Relaxed structures: Ni3Au

Biaxial strain was applied to Ni3Au in the (010) plane. Positive strain is tensile. Indices refer to the conventional cell of the ordered crystal (Imm2). The atoms and the rest of the lattice relaxed, so that the only stress is the imposed one.

Ni3Au (Imm2), +0.5% biaxial strain in the (010) plane, spin-polarized, relaxed in PBEsol (VASP):
{"group": "Imm2", "cell": {"a": 2.68, "b": 8.378, "c": 4.366}, "sites": [["Au", "2a", 0, 0, 0.3056], ["Ni", "2b", 0, 0.5, 0.3091], ["Ni", "4d", 0, 0.2393, 0.6926]]}

Ni3Au (Imm2), +1% biaxial strain in the (010) plane, spin-polarized, relaxed in PBEsol (VASP):
{"group": "Imm2", "cell": {"a": 2.694, "b": 8.343, "c": 4.387}, "sites": [["Au", "2a", 0, 0, 0.6932], ["Ni", "2b", 0, 0.5, 0.6894], ["Ni", "4d", 0, 0.2395, 0.3087]]}

Ni3Au (Imm2), +1.5% biaxial strain in the (010) plane, spin-polarized, relaxed in PBEsol (VASP):
{"group": "Imm2", "cell": {"a": 2.707, "b": 8.307, "c": 4.409}, "sites": [["Au", "2a", 0, 0, 0.6921], ["Ni", "2b", 0, 0.5, 0.6878], ["Ni", "4d", 0, 0.2398, 0.31]]}

Ni3Au (Imm2), +1.5% biaxial strain in the (010) plane, other dimensions held, spin-polarized, relaxed in PBEsol (VASP):
{"group": "Imm2", "cell": {"a": 2.707, "b": 8.412, "c": 4.409}, "sites": [["Au", "2a", 0, 0, 0.693], ["Ni", "2b", 0, 0.5, 0.6895], ["Ni", "4d", 0, 0.2395, 0.3088]]}
